Relaxed structures: Ag3GaTe4

In Ag3GaTe4, one Te atom in 16 was replaced by P or Se. All runs used one cell of 32 atoms, in which the atoms and the lattice relaxed.

P substituting for Te in Ag3GaTe4 (I-42m), 1 in 16, relaxed in r2SCAN:
32
Lattice="6.1823 6.1823 0 -6.2048 6.2048 0.0376 6.1547 0.0277 12.5288" pbc="T T T"
Ag -6.196 6.196 0.039
Ag 0.017 6.165 0.063
Ga -3.043 9.225 0.131
Te 1.611 1.524 1.605
Te -1.666 4.628 1.58
Te 4.658 4.571 1.605
Te 1.554 7.848 1.58
Ag -0.023 3.093 3.137
Ag 3.089 6.205 3.137
Ag -3.286 5.981 3.374
Ag 0.201 9.468 3.374
Te -1.553 7.735 4.686
Te 1.46 4.722 4.767
Te 4.676 7.689 4.799
P 1.399 10.966 4.842
Ag 2.897 9.467 6.007
Ga 6.273 6.092 6.17
Ag 3.083 3.099 6.271
Ga -0.072 6.254 6.254
Te 1.472 7.792 7.712
Te 4.572 10.893 7.712
Te 4.699 4.71 7.771
Te 7.654 7.666 7.771
Ag 3.062 6.257 9.346
Ag 6.108 9.303 9.346
Ag 6.195 3.111 9.415
Ag 9.254 6.17 9.415
Te 4.549 1.633 11.027
Te 1.531 4.651 10.96
Te 4.576 7.789 11.044
Te 7.798 4.567 11.104
Ga 3.024 3.158 12.528

P substituting for Te in Ag3GaTe4 (I-42m), 1 in 16, relaxed in PBEsol:
32
Lattice="6.1111 6.1111 0 -6.1303 6.1303 0.0349 6.0846 0.0265 12.4059" pbc="T T T"
Ag -0.005 12.227 0.038
Ag 0.01 6.101 0.065
Ga -3.011 9.122 0.123
Te 1.578 1.493 1.602
Te 4.618 4.533 1.602
Te -1.63 4.586 1.578
Te 1.525 7.741 1.578
Ag -0.022 3.055 3.107
Ag 3.056 6.133 3.107
Ag -3.233 5.923 3.332
Ag 0.188 9.344 3.332
Te -1.547 7.658 4.629
Te 1.461 4.65 4.707
Te 4.605 7.617 4.745
P 1.408 10.814 4.767
Ag 2.871 9.351 5.968
Ga 6.208 6.014 6.093
Ag 3.049 3.062 6.214
Ga -0.067 6.179 6.194
Te 4.635 4.647 7.703
Te 7.575 7.587 7.703
Te 1.471 7.713 7.655
Te 4.51 10.751 7.655
Ag 6.121 3.078 9.322
Ag 9.144 6.101 9.322
Ag 3.029 6.181 9.251
Ag 6.041 9.193 9.251
Te 1.505 4.606 10.835
Te 4.519 1.592 10.904
Te 4.537 7.686 10.916
Te 7.686 4.537 10.98
Ga 2.995 3.116 12.402

P substituting for Te in Ag3GaTe4 (I-42m), 1 in 16, relaxed in HSE06:
32
Lattice="6.1521 6.1521 0 -6.2015 6.2015 0.0651 6.1105 0.0417 12.6456" pbc="T T T"
Ag 0.021 6.131 0.069
Ga -3.037 9.189 0.181
Te 1.598 1.51 1.631
Te -1.678 4.621 1.599
Te 4.642 4.554 1.631
Te 1.531 7.83 1.599
Ag -0.023 3.095 3.173
Ag 3.057 6.175 3.173
Ag -3.297 5.937 3.417
Ag 0.215 9.449 3.417
Te -1.585 7.737 4.741
Te 1.421 4.732 4.843
Te 4.638 7.667 4.857
P 1.337 10.967 4.95
Ag 2.865 9.44 6.065
Ag 3.057 3.095 6.322
Ga 6.212 6.093 6.27
Ga -0.114 6.266 6.32
Te 1.421 7.799 7.782
Te 4.505 10.883 7.782
Te 4.648 4.703 7.855
Te 7.602 7.656 7.855
Ag 3.019 6.27 9.443
Ag 6.035 9.285 9.443
Ag 6.158 3.105 9.508
Ag 9.199 6.146 9.508
Te 4.502 1.65 11.147
Te 1.487 4.665 11.079
Te 7.763 4.542 11.232
Te 4.525 7.78 11.188
Ga 2.977 3.175 12.648
Ag -0.077 6.229 12.706

Se substituting for Te in Ag3GaTe4 (I-42m), 1 in 16, relaxed in r2SCAN:
32
Lattice="6.2447 6.2447 0 -6.1983 6.1983 -0.0098 6.2317 0.013 12.5907" pbc="T T T"
Ag -6.184 6.184 -0.009
Ag 0.023 6.222 0.049
Ga -3.054 9.299 0.005
Ga 3.138 9.351 0.01
Te 1.623 1.591 1.538
Te 4.654 4.622 1.538
Te -1.624 4.629 1.557
Te 1.616 7.868 1.557
Ag 0.013 3.11 3.145
Ag 3.134 6.232 3.145
Ag -3.182 6.145 3.243
Ag 0.1 9.427 3.243
Te -1.468 7.712 4.723
Te 1.524 4.72 4.767
Te 4.745 7.744 4.766
Se 1.496 10.993 4.793
Ga 6.31 6.179 6.205
Ag 3.071 9.419 6.185
Ag 3.137 3.107 6.285
Ga 0.012 6.233 6.295
Te 4.779 4.716 7.777
Te 1.555 7.746 7.781
Te 7.774 7.71 7.777
Te 4.744 10.934 7.781
Ag 3.158 6.221 9.402
Ag 6.268 9.332 9.402
Ag 6.254 3.126 9.456
Ag 9.364 6.235 9.456
Te 1.64 4.604 11.026
Te 4.676 7.813 11.048
Te 4.634 1.61 11.07
Te 7.857 4.633 11.091

Se substituting for Te in Ag3GaTe4 (I-42m), 1 in 16, relaxed in PBEsol:
32
Lattice="6.169 6.169 0 -6.1196 6.1196 -0.0115 6.1562 0.0128 12.4757" pbc="T T T"
Ag -6.104 6.104 -0.011
Ag 0.023 6.146 0.047
Ga -3.013 9.182 0.006
Ga 3.103 9.235 0.008
Te 1.587 1.554 1.539
Te 4.615 4.582 1.539
Te -1.588 4.589 1.554
Te 1.58 7.757 1.554
Ag 0.011 3.072 3.115
Ag 3.097 6.158 3.115
Ag -3.141 6.067 3.214
Ag 0.102 9.31 3.214
Te 1.522 4.647 4.706
Te -1.461 7.63 4.66
Te 4.671 7.667 4.711
Se 1.502 10.836 4.73
Ga 6.232 6.106 6.15
Ag 3.033 9.305 6.132
Ag 3.099 3.07 6.226
Ga 0.014 6.155 6.235
Te 4.708 4.641 7.72
Te 7.697 7.63 7.72
Te 1.556 7.665 7.721
Te 4.673 10.782 7.721
Ag 3.121 6.145 9.315
Ag 6.193 9.217 9.315
Ag 6.181 3.088 9.371
Ag 9.25 6.157 9.371
Te 1.609 4.56 10.906
Te 4.637 7.701 10.929
Te 4.596 1.573 10.952
Te 7.748 4.591 10.978

Se substituting for Te in Ag3GaTe4 (I-42m), 1 in 16, relaxed in HSE06:
32
Lattice="6.2541 6.2541 0 -6.1791 6.1791 -0.0159 6.233 0.0212 12.6897" pbc="T T T"
Ag 0.038 6.216 0.043
Ga -3.029 9.283 -0.013
Ga 3.16 9.349 0.022
Ag 0.092 12.416 -0.009
Te 1.632 1.598 1.533
Te 4.656 4.622 1.533
Te -1.605 4.621 1.558
Te 1.633 7.859 1.558
Ag 0.025 3.102 3.175
Ag 3.152 6.229 3.175
Ag -3.161 6.138 3.264
Ag 0.116 9.415 3.264
Te 1.527 4.727 4.811
Te -1.444 7.698 4.764
Te 4.759 7.75 4.813
Se 1.521 10.987 4.814
Ga 6.326 6.182 6.237
Ag 3.084 9.424 6.241
Ag 3.139 3.115 6.336
Ga 0.022 6.232 6.35
Te 4.797 4.722 7.819
Te 1.572 7.736 7.835
Te 7.786 7.711 7.819
Te 4.773 10.937 7.835
Ag 6.252 3.136 9.535
Ag 3.17 6.211 9.475
Ag 9.372 6.256 9.535
Ag 6.298 9.338 9.475
Te 1.664 4.59 11.123
Te 4.698 7.81 11.126
Te 4.639 1.615 11.167
Te 7.87 4.638 11.173
